Relaxed structures: GeSi2N4

Hydrostatic pressure was applied to GeSi2N4. The atoms and the lattice relaxed at each pressure.

GeSi2N4 (Fd-3m), relaxed in r2SCAN (VASP):
{"group": "Fd-3m", "origin": 2, "cell": {"a": 7.888}, "sites": [["Ge", "8a", 0.125, 0.125, 0.125], ["N", "32e", 0.0115, 0.0115, 0.7385], ["Si", "16d", 0, 0, 0.5]]}

GeSi2N4 (Fd-3m), relaxed in PBEsol+D3(BJ) (GPAW):
{"group": "Fd-3m", "origin": 2, "cell": {"a": 7.88}, "sites": [["Ge", "8a", 0.125, 0.125, 0.125], ["N", "32e", 0.0116, 0.0116, 0.7384], ["Si", "16d", 0, 0, 0.5]]}

GeSi2N4 (Fd-3m), relaxed in mBEEF (VASP):
{"group": "Fd-3m", "origin": 2, "cell": {"a": 7.86}, "sites": [["Ge", "8a", 0.125, 0.125, 0.125], ["N", "32e", 0.0113, 0.0113, 0.7387], ["Si", "16d", 0, 0, 0.5]]}

GeSi2N4 (Fd-3m), at 2.5 GPa, relaxed in r2SCAN (VASP):
{"group": "Fd-3m", "origin": 2, "cell": {"a": 7.865}, "sites": [["Ge", "8a", 0.125, 0.125, 0.125], ["N", "32e", 0.0115, 0.0115, 0.7385], ["Si", "16d", 0, 0, 0.5]]}

GeSi2N4 (Fd-3m), at 2.5 GPa, relaxed in PBEsol (VASP):
{"group": "Fd-3m", "origin": 2, "cell": {"a": 7.873}, "sites": [["Ge", "8a", 0.125, 0.125, 0.125], ["N", "32e", 0.0114, 0.0114, 0.7386], ["Si", "16d", 0, 0, 0.5]]}

GeSi2N4 (Fd-3m), at 2.5 GPa, relaxed in PBEsol+D3(BJ) (GPAW):
{"group": "Fd-3m", "origin": 2, "cell": {"a": 7.858}, "sites": [["Ge", "8a", 0.125, 0.125, 0.125], ["N", "32e", 0.0115, 0.0115, 0.7385], ["Si", "16d", 0, 0, 0.5]]}

GeSi2N4 (Fd-3m), at 2.5 GPa, relaxed in mBEEF (VASP):
{"group": "Fd-3m", "origin": 2, "cell": {"a": 7.838}, "sites": [["Ge", "8a", 0.125, 0.125, 0.125], ["N", "32e", 0.0113, 0.0113, 0.7387], ["Si", "16d", 0, 0, 0.5]]}

GeSi2N4 (Fd-3m), at 5 GPa, relaxed in r2SCAN (VASP):
{"group": "Fd-3m", "origin": 2, "cell": {"a": 7.844}, "sites": [["Ge", "8a", 0.125, 0.125, 0.125], ["N", "32e", 0.0114, 0.0114, 0.7386], ["Si", "16d", 0, 0, 0.5]]}

GeSi2N4 (Fd-3m), at 5 GPa, relaxed in PBEsol (VASP):
{"group": "Fd-3m", "origin": 2, "cell": {"a": 7.851}, "sites": [["Ge", "8a", 0.125, 0.125, 0.125], ["N", "32e", 0.0113, 0.0113, 0.7387], ["Si", "16d", 0, 0, 0.5]]}

GeSi2N4 (Fd-3m), at 5 GPa, relaxed in PBEsol+D3(BJ) (GPAW):
{"group": "Fd-3m", "origin": 2, "cell": {"a": 7.837}, "sites": [["Ge", "8a", 0.125, 0.125, 0.125], ["N", "32e", 0.0115, 0.0115, 0.7385], ["Si", "16d", 0, 0, 0.5]]}

GeSi2N4 (Fd-3m), at 5 GPa, relaxed in mBEEF (VASP):
{"group": "Fd-3m", "origin": 2, "cell": {"a": 7.818}, "sites": [["Ge", "8a", 0.125, 0.125, 0.125], ["N", "32e", 0.0112, 0.0112, 0.7388], ["Si", "16d", 0, 0, 0.5]]}

GeSi2N4 (Fd-3m), at 7.5 GPa, relaxed in r2SCAN (VASP):
{"group": "Fd-3m", "origin": 2, "cell": {"a": 7.824}, "sites": [["Ge", "8a", 0.125, 0.125, 0.125], ["N", "32e", 0.0114, 0.0114, 0.7386], ["Si", "16d", 0, 0, 0.5]]}

GeSi2N4 (Fd-3m), at 7.5 GPa, relaxed in PBEsol (VASP):
{"group": "Fd-3m", "origin": 2, "cell": {"a": 7.829}, "sites": [["Ge", "8a", 0.125, 0.125, 0.125], ["N", "32e", 0.0113, 0.0113, 0.7387], ["Si", "16d", 0, 0, 0.5]]}

GeSi2N4 (Fd-3m), at 7.5 GPa, relaxed in PBEsol+D3(BJ) (GPAW):
{"group": "Fd-3m", "origin": 2, "cell": {"a": 7.817}, "sites": [["Ge", "8a", 0.125, 0.125, 0.125], ["N", "32e", 0.0114, 0.0114, 0.7386], ["Si", "16d", 0, 0, 0.5]]}

GeSi2N4 (Fd-3m), at 7.5 GPa, relaxed in mBEEF (VASP):
{"group": "Fd-3m", "origin": 2, "cell": {"a": 7.797}, "sites": [["Ge", "8a", 0.125, 0.125, 0.125], ["N", "32e", 0.0112, 0.0112, 0.7388], ["Si", "16d", 0, 0, 0.5]]}
